Relaxed structures: Ru3Ag

In Ru3Ag, every Ru atom was replaced by Al or Rh. Each began in the structure of Ru3Ag, and the atoms and the lattice relaxed within its symmetry.

Ru3Ag (P4/mmm), relaxed in PBE (VASP):
{"group": "P4/mmm", "cell": {"a": 2.714, "c": 7.978}, "sites": [["Ag", "1a", 0, 0, 0], ["Ru", "1b", 0, 0, 0.5], ["Ru", "2h", 0.5, 0.5, 0.2713]]}

Ru3Ag (P4/mmm), relaxed in r2SCAN (our DFT code):
{"group": "P4/mmm", "cell": {"a": 2.699, "c": 7.938}, "sites": [["Ag", "1a", 0, 0, 0], ["Ru", "1b", 0, 0, 0.5], ["Ru", "2h", 0.5, 0.5, 0.2706]]}

Rh3Ag (P4/mmm), relaxed in PBE (VASP):
{"group": "P4/mmm", "cell": {"a": 2.739, "c": 7.948}, "sites": [["Ag", "1a", 0, 0, 0], ["Rh", "1b", 0, 0, 0.5], ["Rh", "2h", 0.5, 0.5, 0.2697]]}

Rh3Ag (P4/mmm), relaxed in r2SCAN (our DFT code):
{"group": "P4/mmm", "cell": {"a": 2.72, "c": 7.888}, "sites": [["Ag", "1a", 0, 0, 0], ["Rh", "1b", 0, 0, 0.5], ["Rh", "2h", 0.5, 0.5, 0.2691]]}

Al3Ag (P4/mmm), held on the lattice of Ru3Ag, relaxed in PBE (VASP):
{"group": "P4/mmm", "cell": {"a": 2.714, "c": 7.978}, "sites": [["Ag", "1a", 0, 0, 0], ["Al", "1b", 0, 0, 0.5], ["Al", "2h", 0.5, 0.5, 0.251]]}

Al3Ag (P4/mmm), held on the lattice of Ru3Ag, relaxed in r2SCAN (our DFT code):
{"group": "P4/mmm", "cell": {"a": 2.699, "c": 7.938}, "sites": [["Ag", "1a", 0, 0, 0], ["Al", "1b", 0, 0, 0.5], ["Al", "2h", 0.5, 0.5, 0.2517]]}
